Pt3Ni4 (C2/m)

The starting structure is that of Ni (Fm-3m), with 3/7 of the Ni replaced by Pt in one ordered arrangement.

We optimised the atoms and lattice with plane-wave PBE in VASP, keeping the symmetry. We then ran r2SCAN (VASP) on the result. For comparison we relaxed it with the machine-learned potential PET-OMat-S.

Computing times, on virtual CPUs of a shared server
Method | k-points | One run
PBE (VASP) | 13×13×6 | 3 min on 8 CPUs
r2SCAN (VASP) | 13×13×6 | 12 min on 16 CPUs
PET-OMat-S | n/a | under 1 s on 1 CPU
One run is the wall time to compute the 7-atom cell from scratch, at fixed geometry with those k-points, plus any analysis of its bands, orbitals and charges, which differs between methods.

The density of states is a broadened average over interpolated bands, and can be 20% or more from the value at the Fermi level itself. Bulk Pt3Ni4 was computed with parallel spins. At its relaxed geometry under PBE, one antiparallel start ends about 60 meV per magnetic atom higher, and no other order was tried.

Monoclinic, C2/m (No. 12), with a = 11.411 Å, b = 2.695 Å, c = 6.411 Å, β = 110.6°
Ni 4i (0.4330, 0, 0.299), 4i (0.1350, 0, 0.430)
Pt 2a (0, 0, 0), 4i (0.7222, 0, 0.166)

Property | PBE | PET-OMat-S | r2SCAN
Formation energy (eV/atom) | −0.035 | −0.040 | n/a
Spin moment per atom (μB) | 0.55 | n/a | 0.63
Volume per atom (Å³) | 13.18 | 13.08 | n/a
Bulk modulus (GPa) | n/a | 213 | n/a
Density of states at E_F (states/eV per atom) | 1.57 | n/a | 0.99

It has no band gap in PBE, and the states at the Fermi level are mainly Ni d and Pt d.

At 0 K, PET-OMat-S finds no imaginary vibration in a supercell of 28 atoms.